Relaxed structures: MgCd3Hg4Te8

In MgCd3Hg4Te8, one Hg atom in 8 (site 1 of 4) was replaced by Zn, Pb or Bi. All runs used one cell of 32 atoms, in which the atoms and the lattice relaxed.

MgCd3Hg4Te8 (Pm), relaxed in HSE06:
{"group": "Pm", "cell": {"a": 8.003, "b": 4.632, "c": 15.18, "beta": 90.0}, "sites": [["Cd", "1b", 0.3324, 0.5, 0.2502], ["Cd", "1b", 0.6669, 0.5, 0.5015], ["Cd", "1b", 0.6692, 0.5, 0.9994], ["Hg", "1a", 0.1663, 0, 0.9996], ["Hg", "1a", 0.1666, 0, 0.5008], ["Hg", "1a", 0.8326, 0, 0.2502], ["Hg", "1b", 0.3335, 0.5, 0.7499], ["Mg", "1a", 0.8321, 0, 0.7495], ["Te", "1a", 0.1639, 0, 0.6882], ["Te", "1a", 0.1662, 0, 0.1871], ["Te", "1a", 0.8325, 0, 0.4377], ["Te", "1a", 0.8333, 0, 0.9346], ["Te", "1b", 0.3333, 0.5, 0.4378], ["Te", "1b", 0.3339, 0.5, 0.9374], ["Te", "1b", 0.6663, 0.5, 0.1868], ["Te", "1b", 0.6709, 0.5, 0.6891]]}

Zn substituting for Hg (site 1 of 4) in MgCd3Hg4Te8 (Pm), 1 in 8, relaxed in r2SCAN:
32
Lattice="7.9707 4.6112 0.004 -7.9707 4.6112 -0.004 0.0075 -4.6112 15.1278" pbc="T T T"
Te 1.329 2.306 2.668
Te -2.656 4.601 2.81
Te 5.314 4.621 2.814
Te 1.327 6.917 2.841
Cd -5.329 4.641 3.738
Cd 2.642 4.581 3.742
Hg -1.292 2.306 3.782
Hg -1.35 6.917 3.785
Te 2.669 0.027 6.586
Te -1.319 2.306 6.622
Te 6.636 2.306 6.626
Te 2.669 4.585 6.586
Hg -6.608 2.306 7.508
Cd -2.656 0.001 7.595
Hg 1.338 2.306 7.645
Cd -2.656 4.61 7.595
Te 1.29 -2.306 10.368
Te -2.637 -0.009 10.439
Te 5.334 0.009 10.443
Te 1.323 2.306 10.469
Mg -1.346 2.306 11.323
Mg -1.329 -2.306 11.368
Hg -5.332 0.043 11.407
Hg 2.639 -0.043 11.411
Te -1.321 2.306 14.12
Te -1.196 -2.306 14.184
Te 2.618 -0.107 14.255
Te -5.353 0.107 14.251
Zn 1.325 -2.306 15.116
Cd -2.622 -0.008 15.102
Cd 5.349 0.008 15.106
Hg 1.341 2.306 15.125

Zn substituting for Hg (site 1 of 4) in MgCd3Hg4Te8 (Pm), 1 in 8, relaxed in PBEsol:
32
Lattice="7.9 4.5695 0.0046 -7.9 4.5695 -0.0046 0.0086 -4.5695 14.9805" pbc="T T T"
Te 1.318 2.285 2.652
Te -2.632 4.561 2.786
Te 5.268 4.578 2.791
Te 1.32 6.854 2.814
Hg -1.284 2.285 3.743
Cd 2.621 4.54 3.707
Cd -5.279 4.599 3.703
Hg -1.331 6.854 3.744
Te 2.642 0.022 6.521
Te 2.642 4.548 6.521
Te -1.306 2.285 6.558
Te 6.573 2.285 6.561
Hg -6.56 2.285 7.438
Cd -2.636 0.003 7.512
Cd -2.636 4.567 7.512
Hg 1.329 2.285 7.558
Te 1.292 -2.285 10.267
Te -2.625 -0.01 10.325
Te 5.275 0.01 10.33
Te 1.325 2.285 10.359
Mg -1.331 2.285 11.207
Mg -1.315 -2.285 11.26
Hg -5.282 0.039 11.296
Hg 2.618 -0.039 11.301
Te -1.307 2.285 13.994
Te -1.183 -2.285 14.064
Te 2.599 -0.103 14.118
Te -5.301 0.103 14.114
Zn 1.321 -2.285 14.975
Cd -2.6 -0.008 14.958
Cd 5.3 0.008 14.963
Hg 1.332 2.285 14.978

Zn substituting for Hg (site 1 of 4) in MgCd3Hg4Te8 (Pm), 1 in 8, relaxed in HSE06:
32
Lattice="7.9733 4.611 0.0045 -7.9733 4.611 -0.0045 0.0085 -4.611 15.1201" pbc="T T T"
Te 1.328 2.305 2.685
Te -2.655 4.606 2.817
Te 5.319 4.616 2.822
Te 1.33 6.916 2.829
Cd -5.33 4.636 3.747
Hg -1.299 2.305 3.768
Cd 2.644 4.585 3.751
Hg -1.335 6.916 3.777
Te 2.663 0.016 6.598
Te -1.318 2.305 6.611
Te 6.639 2.305 6.619
Te 2.663 4.595 6.598
Hg -6.629 2.305 7.526
Cd -2.656 0.002 7.588
Hg 1.337 2.305 7.617
Cd -2.656 4.609 7.588
Te 1.302 -2.305 10.379
Te -2.634 -0.008 10.435
Te 5.339 0.008 10.439
Te 1.325 2.305 10.447
Mg -1.339 2.305 11.322
Mg -1.323 -2.305 11.364
Hg -5.325 0.03 11.386
Hg 2.649 -0.03 11.391
Te -1.32 2.305 14.119
Te -1.207 -2.305 14.179
Te 2.62 -0.094 14.235
Te -5.353 0.094 14.231
Zn 1.327 -2.305 15.108
Cd -2.629 -0.007 15.098
Cd 5.344 0.007 15.103
Hg 1.34 2.305 15.107

Pb substituting for Hg (site 1 of 4) in MgCd3Hg4Te8 (Pm), 1 in 8, relaxed in r2SCAN:
32
Lattice="8.0373 4.6468 0.0424 -8.0373 4.6468 -0.0424 0.0808 -4.6468 15.3635" pbc="T T T"
Hg 1.39 6.97 0.009
Pb 1.1 2.323 0.132
Te -2.614 4.623 2.828
Te 5.423 4.671 2.871
Te 1.391 6.97 2.879
Te 1.517 2.323 3.253
Hg -1.241 2.323 3.848
Hg -1.316 6.97 3.824
Cd -5.25 4.554 3.915
Cd 2.787 4.74 3.958
Te -1.3 2.323 6.711
Te 6.737 2.323 6.739
Te 2.754 -0.052 6.8
Te 2.754 4.699 6.8
Hg 1.407 2.323 7.584
Cd -2.606 0.005 7.692
Cd -2.606 4.642 7.692
Hg -6.7 2.323 7.759
Te -2.573 0.036 10.532
Te 1.346 2.323 10.497
Te 1.352 -2.323 10.631
Te 5.464 -0.036 10.575
Mg -1.359 -2.323 11.414
Hg -5.288 -0.054 11.403
Hg 2.749 0.054 11.446
Mg -1.279 2.323 11.544
Te -1.628 -2.323 14.167
Te -5.285 -0.021 14.278
Te 2.752 0.021 14.32
Te -1.245 2.323 14.37
Cd -2.648 0.042 15.333
Cd 5.389 -0.042 15.375

Pb substituting for Hg (site 1 of 4) in MgCd3Hg4Te8 (Pm), 1 in 8, relaxed in PBEsol:
32
Lattice="7.9702 4.611 0.0134 -7.9702 4.611 -0.0134 0.0256 -4.611 15.1964" pbc="T T T"
Cd -2.673 4.643 -0.002
Cd 5.297 4.579 0.012
Hg 1.354 6.916 0.027
Pb 1.215 2.305 0.088
Te -2.641 4.609 2.823
Te 5.329 4.613 2.836
Te 1.345 6.916 2.854
Te 1.399 2.305 3.197
Hg -1.34 2.305 3.82
Hg -1.324 6.916 3.811
Cd -5.259 4.544 3.869
Cd 2.711 4.678 3.883
Te -1.333 2.305 6.649
Te 2.692 -0.041 6.7
Te 6.655 2.305 6.658
Te 2.692 4.652 6.7
Hg 1.355 2.305 7.5
Cd -2.624 0.001 7.61
Cd -2.624 4.61 7.61
Hg -6.652 2.305 7.676
Te -2.592 0.027 10.424
Te 5.378 -0.027 10.437
Te 1.307 2.305 10.364
Te 1.334 -2.305 10.5
Mg -1.358 -2.305 11.31
Hg -5.276 -0.055 11.292
Hg 2.694 0.055 11.305
Mg -1.303 2.305 11.416
Te -1.573 -2.305 14.076
Te -5.242 -0.085 14.127
Te 2.728 0.085 14.14
Te -1.288 2.305 14.233

Pb substituting for Hg (site 1 of 4) in MgCd3Hg4Te8 (Pm), 1 in 8, relaxed in HSE06:
32
Lattice="8.0394 4.6455 0.03 -8.0394 4.6455 -0.03 0.0572 -4.6455 15.3494" pbc="T T T"
Pb 1.155 2.323 0.099
Te -2.627 4.631 2.848
Te 5.412 4.66 2.878
Te 1.384 6.968 2.867
Te 1.467 2.323 3.234
Hg -1.305 6.968 3.828
Hg -1.279 2.323 3.858
Cd -5.275 4.57 3.915
Cd 2.765 4.721 3.945
Te -1.309 2.323 6.714
Te 6.737 2.323 6.726
Te 2.734 -0.04 6.791
Te 2.734 4.685 6.791
Hg 1.387 2.323 7.604
Cd -2.622 0.004 7.686
Hg -6.696 2.323 7.739
Cd -2.622 4.642 7.686
Te -2.6 0.033 10.53
Te 1.335 2.323 10.497
Te 1.339 -2.323 10.602
Te 5.44 -0.033 10.561
Mg -1.371 -2.323 11.407
Hg -5.308 -0.043 11.4
Hg 2.731 0.043 11.43
Mg -1.297 2.323 11.528
Te -1.606 -2.323 14.168
Te -5.289 -0.053 14.263
Te 2.75 0.053 14.293
Te -1.277 2.323 14.36
Cd -2.659 0.029 15.333
Hg 1.422 2.323 15.348
Cd 5.38 -0.029 15.363

Bi substituting for Hg (site 1 of 4) in MgCd3Hg4Te8 (Pm), 1 in 8, relaxed in r2SCAN:
32
Lattice="8.0009 4.7126 0.0809 -8.0009 4.7126 -0.0809 0.1527 -4.7126 15.2491" pbc="T T T"
Bi 1.135 2.356 0.035
Cd -2.734 4.79 -0.008
Cd 5.267 4.635 0.073
Hg 1.37 7.069 0.096
Te -2.498 4.668 2.821
Te 5.503 4.758 2.902
Te 1.417 7.069 2.95
Te 1.703 2.356 3.071
Hg -1.063 2.356 3.757
Hg -1.32 7.069 3.837
Cd -5.143 4.59 3.855
Cd 2.858 4.835 3.936
Te -1.246 2.356 6.629
Te 2.752 -0.027 6.768
Te 6.688 2.356 6.773
Te 2.752 4.74 6.768
Cd -2.565 0.037 7.599
Hg -6.626 2.356 7.571
Hg 1.426 2.356 7.601
Cd -2.565 4.676 7.599
Te 1.325 -2.356 10.534
Te 5.475 -0.053 10.535
Te -2.526 0.053 10.454
Te 1.387 2.356 10.505
Hg -5.268 0.012 11.211
Mg -1.382 -2.356 11.304
Hg 2.733 -0.012 11.291
Mg -1.258 2.356 11.467
Te -1.613 -2.356 14.073
Te -5.246 -0.02 14.184
Te 2.755 0.02 14.265
Te -1.202 2.356 14.279

Bi substituting for Hg (site 1 of 4) in MgCd3Hg4Te8 (Pm), 1 in 8, relaxed in PBEsol:
32
Lattice="7.9506 4.6647 0.0624 -7.9506 4.6647 -0.0624 0.1186 -4.6647 15.0615" pbc="T T T"
Cd -2.69 4.74 0.027
Cd 5.26 4.589 0.09
Hg 1.321 6.997 0.108
Te -2.508 4.632 2.822
Te 5.442 4.698 2.884
Te 1.391 6.997 2.918
Te 1.636 2.332 2.983
Hg -1.095 2.332 3.712
Cd -5.144 4.567 3.799
Hg -1.307 6.997 3.817
Cd 2.807 4.762 3.862
Te -1.262 2.332 6.552
Te 2.709 -0.026 6.667
Te 6.639 2.332 6.702
Te 2.709 4.691 6.667
Cd -2.581 0.035 7.493
Hg -6.591 2.332 7.508
Hg 1.395 2.332 7.482
Cd -2.581 4.63 7.493
Te -2.549 0.053 10.319
Te 1.329 -2.332 10.419
Te 5.401 -0.053 10.381
Te 1.372 2.332 10.351
Mg -1.378 -2.332 11.146
Hg -5.25 -0.004 11.127
Hg 2.701 0.004 11.19
Mg -1.26 2.332 11.308
Te -1.629 -2.332 13.917
Te -5.196 -0.072 14.024
Te 2.754 0.072 14.086
Te -1.218 2.332 14.116
Bi 1.269 -2.332 15.013

Bi substituting for Hg (site 1 of 4) in MgCd3Hg4Te8 (Pm), 1 in 8, relaxed in HSE06:
32
Lattice="8.0021 4.6913 0.0778 -8.0021 4.6913 -0.0778 0.1462 -4.6913 15.3176" pbc="T T T"
Bi 1.182 2.346 0.046
Cd -2.701 4.752 -0.011
Cd 5.301 4.631 0.067
Hg 1.337 7.037 0.097
Te -2.516 4.663 2.828
Te 5.486 4.72 2.906
Te 1.404 7.037 2.944
Te 1.631 2.346 3.072
Hg -1.133 2.346 3.797
Cd -5.162 4.585 3.858
Cd 2.84 4.797 3.936
Hg -1.302 7.037 3.873
Te -1.245 2.346 6.663
Te 2.744 -0.022 6.773
Te 6.697 2.346 6.8
Te 2.744 4.713 6.773
Cd -2.582 0.035 7.64
Hg -6.623 2.346 7.604
Cd -2.582 4.657 7.64
Hg 1.417 2.346 7.659
Te -2.553 0.052 10.498
Te 1.407 2.346 10.544
Te 1.34 -2.346 10.552
Te 5.449 -0.052 10.576
Mg -1.37 -2.346 11.341
Hg -5.273 0.019 11.339
Hg 2.729 -0.019 11.417
Mg -1.248 2.346 11.496
Te -1.563 -2.346 14.116
Te -5.232 -0.042 14.262
Te 2.77 0.042 14.34
Te -1.201 2.346 14.32
